Pd6In5Sn3 (Cm)

Pd6In5Sn3 was derived from Au3In4 (C2/m) by replacing Au by Pd, then replacing 37.5% of the In by Sn in an ordered pattern.

Method
r2SCAN: meta-GGA DFT (VASP), gave the structure
PBEsol: plane-wave DFT (VASP), relaxed for itself
PET-OMAD-S: machine-learned potential, relaxed for itself

Computing times, on virtual CPUs of a shared Intel Xeon server
Method | k-points | One run
r2SCAN (VASP) | 7×5×7 | 5.7 min on 16 CPUs
PBEsol (VASP) | 7×5×7 | 4.5 min on 8 CPUs
PET-OMAD-S | n/a | under 1 s on 1 CPU
One run is the wall time to compute the 14-atom cell from scratch, at fixed geometry with those k-points, plus any analysis of its bands, orbitals and charges, which differs between methods.

The density of states is a broadened average over interpolated bands, and can be 20% or more from the value at the Fermi level itself.

Properties
Property | r2SCAN | PBEsol | PET-OMAD-S
Formation energy (eV/atom) | −0.442 | −0.427 | −0.425
Volume per atom (Å³) | 21.06 | 20.58 | 20.59
Bulk modulus (GPa) | n/a | n/a | 95
Density of states within 0.4 eV of E_F (states/eV per atom) | 0.37 | 0.38 | n/a

It has no band gap in r2SCAN.

Stability
At 0 K, PET-OMAD-S finds no imaginary vibration in a supercell of 28 atoms. Its r2SCAN energy of mixing from Pd3In4 and Pd3Sn4 in the C2/m structure is −13 meV/atom.

Structure
The crystal is monoclinic (Cm). Its primitive cell in fractional coordinates:
a, b, c = 4.156, 7.327, 9.98 Å; α, β, γ = 97.24°, 102.02°, 90°
In 0.2983 0.103 0.5967
In 0.2026 0.3945 0.4051
In 0.7059 0.9039 0.4118
In 0.4322 0.8086 0.8644
In 0.927 0.3051 0.854
Sn 0.794 0.5989 0.588
Sn 0.0691 0.6925 0.1381
Sn 0.5713 0.1936 0.1427
Pd 0.0008 0.0037 0.0015
Pd 0.5008 0.4971 0.0017
Pd 0.1425 0.0444 0.285
Pd 0.6435 0.5512 0.287
Pd 0.3555 0.4589 0.711
Pd 0.8565 0.9445 0.713